Relaxed structures: TaNbN2

In TaNbN2, every N atom was replaced by C or P. Each began in the structure of TaNbN2, and the atoms and the lattice relaxed within its symmetry.

TaNbN2 (P-6m2), relaxed in PBE (CP2K):
{"group": "P-6m2", "cell": {"a": 2.977, "c": 5.589}, "sites": [["N", "2g", 0, 0, 0.246], ["Nb", "1f", "2/3", "1/3", 0.5], ["Ta", "1c", "1/3", "2/3", 0]]}

TaNbC2 (P-6m2), relaxed in PBEsol (our DFT code):
{"group": "P-6m2", "cell": {"a": 3.087, "c": 5.31}, "sites": [["C", "2g", 0, 0, 0.2492], ["Nb", "1f", "2/3", "1/3", 0.5], ["Ta", "1c", "1/3", "2/3", 0]]}

TaNbP2 (P-6m2), unstable to distortion according to a learned potential, relaxed in PBEsol (our DFT code):
{"group": "P-6m2", "cell": {"a": 3.356, "c": 6.448}, "sites": [["Nb", "1f", "2/3", "1/3", 0.5], ["P", "2g", 0, 0, 0.2491], ["Ta", "1c", "1/3", "2/3", 0]]}

TaNbP2 (P-6m2), unstable to distortion according to a learned potential, relaxed in r2SCAN (our DFT code):
{"group": "P-6m2", "cell": {"a": 3.388, "c": 6.48}, "sites": [["Nb", "1f", "2/3", "1/3", 0.5], ["P", "2g", 0, 0, 0.2482], ["Ta", "1c", "1/3", "2/3", 0]]}

TaNbC2 (P-6m2), held on the lattice of TaNbN2, relaxed in PBEsol (our DFT code):
{"group": "P-6m2", "cell": {"a": 2.951, "c": 5.534}, "sites": [["C", "2g", 0, 0, 0.2495], ["Nb", "1f", "2/3", "1/3", 0.5], ["Ta", "1c", "1/3", "2/3", 0]]}

TaNbC2 (P-6m2), held on the lattice of TaNbN2, relaxed in r2SCAN (our DFT code):
{"group": "P-6m2", "cell": {"a": 2.96, "c": 5.603}, "sites": [["C", "2g", 0, 0, 0.2488], ["Nb", "1f", "2/3", "1/3", 0.5], ["Ta", "1c", "1/3", "2/3", 0]]}
